Relaxed structures: Sc3InN4

In Sc3InN4, one N atom in 16 (next to 3 In and 3 Sc) was replaced by C, O or S. All runs used one cell of 32 atoms, in which the atoms and the lattice relaxed.

C substituting for N (next to 3 In and 3 Sc) in Sc3InN4 (R-3m), 1 in 16, spin-polarized, relaxed in PBEsol (Quantum ESPRESSO):
{"group": "R3m", "cell": {"a": 6.419, "c": 31.101}, "sites": [["C", "3a", 0, 0, 0.1239], ["In", "3a", 0, 0, 0.5001], ["In", "9b", 0.1676, 0.3352, 0.8329], ["N", "3a", 0, 0, 0.3742], ["N", "3a", 0, 0, 0.6257], ["N", "3a", 0, 0, 0.8766], ["N", "9b", 0.0003, 0.5001, 0.6255], ["N", "9b", 0.0005, 0.5002, 0.1221], ["N", "9b", 0.001, 0.5005, 0.3742], ["N", "9b", 0.1681, 0.3361, 0.2121], ["Sc", "3a", 0, 0, 0.2506], ["Sc", "3a", 0, 0, 0.7495], ["Sc", "3a", 0, 0, 0], ["Sc", "9b", 0.0005, 0.5003, 0.2504], ["Sc", "9b", 0.1671, 0.3342, 0.3331], ["Sc", "9b", 0.1675, 0.335, 0.0826]]}

O substituting for N (next to 3 In and 3 Sc) in Sc3InN4 (R-3m), 1 in 16, relaxed in PBEsol (Quantum ESPRESSO):
{"group": "R3m", "cell": {"a": 6.39, "c": 31.13}, "sites": [["In", "3a", 0, 0, 0.0002], ["In", "9b", 0.1701, 0.3401, 0.3319], ["N", "3a", 0, 0, 0.1246], ["N", "3a", 0, 0, 0.6217], ["N", "3a", 0, 0, 0.8749], ["N", "9b", 0.0006, 0.5003, 0.8749], ["N", "9b", 0.0007, 0.5004, 0.3769], ["N", "9b", 0.0012, 0.5006, 0.1249], ["N", "9b", 0.1678, 0.3356, 0.9572], ["O", "3a", 0, 0, 0.3791], ["Sc", "3a", 0, 0, 0.2488], ["Sc", "3a", 0, 0, 0.4999], ["Sc", "3a", 0, 0, 0.7512], ["Sc", "9b", 0.0001, 0.5001, 0.2485], ["Sc", "9b", 0.0006, 0.5003, 0.5003], ["Sc", "9b", 0.0039, 0.502, 0.7519]]}

S substituting for N (next to 3 In and 3 Sc) in Sc3InN4 (R-3m), 1 in 16, relaxed in PBEsol (Quantum ESPRESSO):
{"group": "R3m", "cell": {"a": 6.454, "c": 31.527}, "sites": [["In", "3a", 0, 0, 0.0014], ["In", "9b", 0.1757, 0.3514, 0.3291], ["N", "3a", 0, 0, 0.1269], ["N", "3a", 0, 0, 0.6201], ["N", "3a", 0, 0, 0.8746], ["N", "9b", 0.0001, 0.5001, 0.1261], ["N", "9b", 0.0006, 0.5003, 0.875], ["N", "9b", 0.0007, 0.5004, 0.3774], ["N", "9b", 0.0019, 0.5009, 0.6223], ["S", "3a", 0, 0, 0.3763], ["Sc", "3a", 0, 0, 0.2485], ["Sc", "3a", 0, 0, 0.5003], ["Sc", "3a", 0, 0, 0.7502], ["Sc", "9b", 0.0035, 0.5018, 0.5011], ["Sc", "9b", 0.0176, 0.5088, 0.7551], ["Sc", "9b", 0.1684, 0.3368, 0.5812]]}
